Relaxed structures: V2GaC

The amount of Ta in V2GaC was varied, by putting it in place of one V atom in cells of 32 and 8 atoms. In each cell the atoms and the lattice relaxed.

V2GaC (P63/mmc), relaxed in vdW-DF-cx (Quantum ESPRESSO):
{"group": "P6_3/mmc", "cell": {"a": 2.907, "c": 12.712}, "sites": [["C", "2a", 0, 0, 0], ["Ga", "2c", "1/3", "2/3", 0.25], ["V", "4f", "1/3", "2/3", 0.5862]]}

V2GaC (P63/mmc), relaxed in SCAN (VASP):
{"group": "P6_3/mmc", "cell": {"a": 2.907, "c": 12.751}, "sites": [["C", "2a", 0, 0, 0], ["Ga", "2c", "1/3", "2/3", 0.25], ["V", "4f", "1/3", "2/3", 0.5864]]}

Ta substituting for V in V2GaC (P63/mmc), 6.25% Ta, relaxed in r2SCAN (our DFT code):
{"group": "P3m1", "cell": {"a": 5.865, "c": 12.827}, "sites": [["C", "1b", "1/3", "2/3", 0.0011], ["C", "1b", "1/3", "2/3", 0.4987], ["C", "3d", 0.3324, 0.1662, 0.0008], ["C", "3d", 0.3384, 0.1692, 0.496], ["Ga", "1a", 0, 0, 0.2494], ["Ga", "1c", "2/3", "1/3", 0.7501], ["Ga", "3d", 0.0006, 0.5003, 0.2489], ["Ga", "3d", 0.1733, 0.3467, 0.7541], ["Ta", "1a", 0, 0, 0.5922], ["V", "1a", 0, 0, 0.9136], ["V", "1c", "2/3", "1/3", 0.0863], ["V", "1c", "2/3", "1/3", 0.4115], ["V", "3d", 0.1664, 0.3327, 0.086], ["V", "3d", 0.1675, 0.3349, 0.4119], ["V", "3d", 0.5001, 0.0002, 0.5848], ["V", "3d", 0.5004, 0.0007, 0.9165]]}

Ta substituting for V in V2GaC (P63/mmc), 6.25% Ta, relaxed in PBEsol (our DFT code):
{"group": "P3m1", "cell": {"a": 5.832, "c": 12.768}, "sites": [["C", "1b", "1/3", "2/3", 0.0011], ["C", "1b", "1/3", "2/3", 0.4988], ["C", "3d", 0.3324, 0.1662, 0.0009], ["C", "3d", 0.3387, 0.1693, 0.496], ["Ga", "1a", 0, 0, 0.2494], ["Ga", "1c", "2/3", "1/3", 0.7502], ["Ga", "3d", 0.0008, 0.5004, 0.2489], ["Ga", "3d", 0.1731, 0.3463, 0.7542], ["Ta", "1a", 0, 0, 0.5921], ["V", "1a", 0, 0, 0.9139], ["V", "1c", "2/3", "1/3", 0.0863], ["V", "1c", "2/3", "1/3", 0.4113], ["V", "3d", 0.1664, 0.3328, 0.0859], ["V", "3d", 0.1675, 0.3349, 0.4121], ["V", "3d", 0.5002, 0.0004, 0.5845], ["V", "3d", 0.5004, 0.0007, 0.9166]]}

Ta substituting for V in V2GaC (P63/mmc), 6.25% Ta, relaxed in HSE06 (our DFT code):
{"group": "P3m1", "cell": {"a": 5.833, "c": 12.78}, "sites": [["C", "1b", "1/3", "2/3", 0.001], ["C", "1b", "1/3", "2/3", 0.4986], ["C", "3d", 0.3322, 0.1661, 0.001], ["C", "3d", 0.339, 0.1695, 0.4956], ["Ga", "1a", 0, 0, 0.2496], ["Ga", "1c", "2/3", "1/3", 0.7496], ["Ga", "3d", 0.0006, 0.5003, 0.2489], ["Ga", "3d", 0.1731, 0.3463, 0.7546], ["Ta", "1a", 0, 0, 0.5918], ["V", "1a", 0, 0, 0.9148], ["V", "1c", "2/3", "1/3", 0.0856], ["V", "1c", "2/3", "1/3", 0.4122], ["V", "3d", 0.1664, 0.3328, 0.0851], ["V", "3d", 0.1675, 0.3349, 0.4129], ["V", "3d", 0.5001, 0.0003, 0.5833], ["V", "3d", 0.5006, 0.0012, 0.9175]]}

Ta substituting for V in V2GaC (P63/mmc), 25% Ta, relaxed in r2SCAN (our DFT code):
8
Lattice="2.9769 0 0 -1.4885 2.5781 0 0 0 12.96" pbc="T T T"
C 0 0 0.041
V 1.488 0.859 1.114
Ga 0 1.719 3.19
V 1.488 0.859 5.269
C 0 0 6.318
Ta 0 1.719 7.632
Ga 1.488 0.859 9.866
V 0 1.719 11.928

Ta substituting for V in V2GaC (P63/mmc), 25% Ta, relaxed in PBEsol (our DFT code):
8
Lattice="2.9622 0 0 -1.4811 2.5653 0 0 0 12.8927" pbc="T T T"
C 0 0 0.042
V 1.481 0.855 1.109
Ga 0 1.71 3.175
V 1.481 0.855 5.243
C 0 0 6.285
Ta 0 1.71 7.585
Ga 1.481 0.855 9.817
V 0 1.71 11.869

Ta substituting for V in V2GaC (P63/mmc), 25% Ta, relaxed in vdW-DF-cx (Quantum ESPRESSO):
8
Lattice="2.9672 0 0 -1.4836 2.5697 0 0 0 12.877" pbc="T T T"
C 0 0 0.043
V 1.484 0.857 1.114
Ga 0 1.713 3.17
V 1.484 0.857 5.228
C 0 0 6.275
Ta 0 1.713 7.583
Ga 1.484 0.857 9.806
V 0 1.713 11.849

Ta substituting for V in V2GaC (P63/mmc), 25% Ta, relaxed in SCAN (VASP):
8
Lattice="2.9625 0 0 -1.4813 2.5656 0 0 0 12.8952" pbc="T T T"
C 0 0 0.045
V 1.481 0.855 1.13
Ga 0 1.71 3.176
V 1.481 0.855 5.226
C 0 0 6.286
Ta 0 1.71 7.597
Ga 1.481 0.855 9.817
V 0 1.71 11.857

Ta substituting for V in V2GaC (P63/mmc), 25% Ta, relaxed in HSE06 (our DFT code):
8
Lattice="2.9631 0 0 -1.4815 2.5661 0 0 0 12.9162" pbc="T T T"
C 0 0 0.045
V 1.482 0.855 1.099
Ga 0 1.711 3.177
V 1.482 0.855 5.25
C 0 0 6.284
Ta 0 1.711 7.6
Ga 1.482 0.855 9.844
V 0 1.711 11.908
